Relaxed structures: Ge3Sn3N8

In Ge3Sn3N8, one Ge atom in 6 (site 1 of 2) was replaced by Al or Sb. All runs used one cell of 28 atoms, in which the atoms and the lattice relaxed.

Sb substituting for Ge (site 1 of 2) in Ge3Sn3N8 (C2), 1 in 6, relaxed in PBEsol:
28
Lattice="-4.9788 -0.0506 -5.0212 0.0493 7.1976 0.0241 5.1827 0.0179 -5.2227" pbc="T T T"
N -0.876 6.925 -9.023
Sn 0.849 3.552 -8.331
Sn -0.509 7.121 -7.001
N 1.391 0.219 -6.465
N -1.336 1.724 -6.467
N 3.741 5.351 -6.4
N 1.238 3.406 -6.3
N -3.613 3.771 -6.289
N 3.865 1.765 -6.23
N -1.142 5.359 -6.088
Ge 2.025 1.797 -5.726
Ge -2.978 5.371 -5.567
Ge 5.11 0.738 -5.234
Ge 0.181 4.414 -5.099
Sb -1.878 1.879 -4.558
Ge 3.274 5.444 -4.637
N 1.466 5.371 -4.098
N -3.847 1.671 -3.953
N 1.601 1.696 -3.944
N 3.911 3.879 -3.911
N -1.154 0.177 -3.774
N -0.837 3.475 -3.83
N -3.426 5.244 -3.79
Sn 0.867 7.154 -3.213
Sn 2.557 2.992 -2.702
Sn -2.453 6.486 -2.5
Sn -0.632 3.567 -1.75
N 1.177 7.009 -1.155
